Relaxed structures: Sr2HfSnO6

Hydrostatic pressure was applied to Sr2HfSnO6. The atoms and the lattice relaxed at each pressure.

Sr2HfSnO6 (C2/m), at 4 GPa, relaxed in PBEsol (VASP):
{"group": "C2/m", "cell": {"a": 9.839, "b": 5.688, "c": 5.731, "beta": 125.56}, "sites": [["Hf", "2b", 0, 0.5, 0], ["O", "4i", 0.2499, 0.5, 0.1732], ["O", "8j", 0.0417, 0.2503, 0.2917], ["Sn", "2c", 0, 0, 0.5], ["Sr", "4i", 0.2495, 0.5, 0.7413]]}

Sr2HfSnO6 (C2/m), at 4 GPa, relaxed in PBE (CP2K):
{"group": "C2/m", "cell": {"a": 9.947, "b": 5.754, "c": 5.784, "beta": 125.52}, "sites": [["Hf", "2b", 0, 0.5, 0], ["O", "4i", 0.2486, 0.5, 0.1752], ["O", "8j", 0.0396, 0.2514, 0.2883], ["Sn", "2c", 0, 0, 0.5], ["Sr", "4i", 0.2497, 0.5, 0.7421]]}

Sr2HfSnO6 (C2/m), at 8 GPa, relaxed in PBEsol (VASP):
{"group": "C2/m", "cell": {"a": 9.769, "b": 5.643, "c": 5.701, "beta": 125.62}, "sites": [["Hf", "2b", 0, 0.5, 0], ["O", "4i", 0.2499, 0, 0.8287], ["O", "8j", 0.0428, 0.2502, 0.2929], ["Sn", "2c", 0, 0, 0.5], ["Sr", "4i", 0.2494, 0.5, 0.7414]]}

Sr2HfSnO6 (C2/m), at 8 GPa, relaxed in PBE (CP2K):
{"group": "C2/m", "cell": {"a": 9.868, "b": 5.704, "c": 5.746, "beta": 125.58}, "sites": [["Hf", "2b", 0, 0.5, 0], ["O", "4i", 0.2489, 0.5, 0.1737], ["O", "8j", 0.0405, 0.2512, 0.2895], ["Sn", "2c", 0, 0, 0.5], ["Sr", "4i", 0.2497, 0.5, 0.7422]]}

Sr2HfSnO6 (C2/m), at 12 GPa, relaxed in PBEsol (VASP):
{"group": "C2/m", "cell": {"a": 9.705, "b": 5.601, "c": 5.674, "beta": 125.69}, "sites": [["Hf", "2b", 0, 0.5, 0], ["O", "4i", 0.2498, 0, 0.8304], ["O", "8j", 0.0438, 0.2501, 0.294], ["Sn", "2c", 0, 0, 0.5], ["Sr", "4i", 0.2493, 0.5, 0.7416]]}

Sr2HfSnO6 (C2/m), at 12 GPa, relaxed in PBE (CP2K):
{"group": "C2/m", "cell": {"a": 9.797, "b": 5.659, "c": 5.714, "beta": 125.63}, "sites": [["Hf", "2b", 0, 0.5, 0], ["O", "4i", 0.2491, 0.5, 0.1722], ["O", "8j", 0.0414, 0.2511, 0.2905], ["Sn", "2c", 0, 0, 0.5], ["Sr", "4i", 0.2496, 0.5, 0.7424]]}
